Relaxed structures: LiMnAs

One point defect at a time was put into LiMnAs: Li-on-Mn antisite; As-on-Mn antisite; Mn-on-As antisite. The perfect cell has 24 atoms. Its lattice was held, and the atoms relaxed.

LiMnAs (P4/nmm), spin-polarized, relaxed in PBEsol (VASP):
{"group": "P4/nmm", "origin": 2, "cell": {"a": 4.07, "c": 6.039}, "sites": [["As", "2c", 0.25, 0.25, 0.2315], ["Li", "2b", 0.25, 0.75, 0.5], ["Mn", "2a", 0.25, 0.75, 0]]}

A neutral Li-on-Mn antisite in LiMnAs (P4/nmm), 24-atom cell, spin-polarized, relaxed in PBEsol (VASP):
{"group": "I-42m", "cell": {"a": 5.755, "c": 24.156}, "sites": [["As", "8i", 0.2426, 0.2426, 0.5583], ["As", "8i", 0.2489, 0.2489, 0.8077], ["Li", "2a", 0, 0, 0], ["Li", "4e", 0, 0, 0.1227], ["Li", "4e", 0, 0, 0.3756], ["Li", "8h", 0, 0.5, 0.1245], ["Mn", "2b", 0, 0, 0.5], ["Mn", "4c", 0, 0.5, 0], ["Mn", "4d", 0, 0.5, 0.25], ["Mn", "4e", 0, 0, 0.2503]]}

A neutral As-on-Mn antisite in LiMnAs (P4/nmm), 24-atom cell, spin-polarized, relaxed in PBEsol (VASP):
{"group": "I-42m", "cell": {"a": 5.755, "c": 24.156}, "sites": [["As", "2a", 0, 0, 0], ["As", "8i", 0.226, 0.226, 0.5614], ["As", "8i", 0.2473, 0.2473, 0.8074], ["Li", "4e", 0, 0, 0.1227], ["Li", "4e", 0, 0, 0.367], ["Li", "8h", 0, 0.5, 0.126], ["Mn", "2b", 0, 0, 0.5], ["Mn", "4c", 0, 0.5, 0], ["Mn", "4d", 0, 0.5, 0.25], ["Mn", "4e", 0, 0, 0.2501]]}

A neutral Mn-on-As antisite in LiMnAs (P4/nmm), 24-atom cell, spin-polarized, relaxed in PBEsol (VASP):
{"group": "I4mm", "cell": {"a": 5.755, "c": 24.156}, "sites": [["As", "2a", 0, 0, 0.1909], ["As", "2a", 0, 0, 0.6912], ["As", "2a", 0, 0, 0.9436], ["As", "4b", 0, 0.5, 0.0542], ["As", "4b", 0, 0.5, 0.3078], ["Li", "8c", 0.2433, 0.2433, 0.3768], ["Li", "8c", 0.25, 0.25, 0.6232], ["Mn", "2a", 0, 0, 0.4629], ["Mn", "8c", 0.2462, 0.2462, 0.4974], ["Mn", "8c", 0.2499, 0.2499, 0.2495]]}
